Relaxed structures: Pb2MoO5

In Pb2MoO5, every Mo atom was replaced by S or W. Each began in the structure of Pb2MoO5, and the atoms and the lattice relaxed within its symmetry.

Pb2MoO5 (C2/m), relaxed in r2SCAN:
{"group": "C2/m", "cell": {"a": 14.258, "b": 5.818, "c": 7.358, "beta": 113.52}, "sites": [["Mo", "4i", 0.1688, 0, 0.6605], ["O", "4g", 0, 0.253, 0], ["O", "4i", 0.0898, 0, 0.401], ["O", "4i", 0.2008, 0.5, 0.3031], ["O", "8j", 0.1449, 0.2422, 0.7796], ["Pb", "4i", 0.0122, 0.5, 0.2545], ["Pb", "4i", 0.136, 0, 0.1132]]}

Pb2WO5 (C2/m), relaxed in r2SCAN:
{"group": "C2/m", "cell": {"a": 14.279, "b": 5.834, "c": 7.382, "beta": 113.33}, "sites": [["O", "4g", 0, 0.2529, 0], ["O", "4i", 0.089, 0, 0.401], ["O", "4i", 0.2008, 0.5, 0.3041], ["O", "8j", 0.1446, 0.2432, 0.7801], ["Pb", "4i", 0.0111, 0.5, 0.253], ["Pb", "4i", 0.1352, 0, 0.1136], ["W", "4i", 0.1685, 0, 0.6604]]}
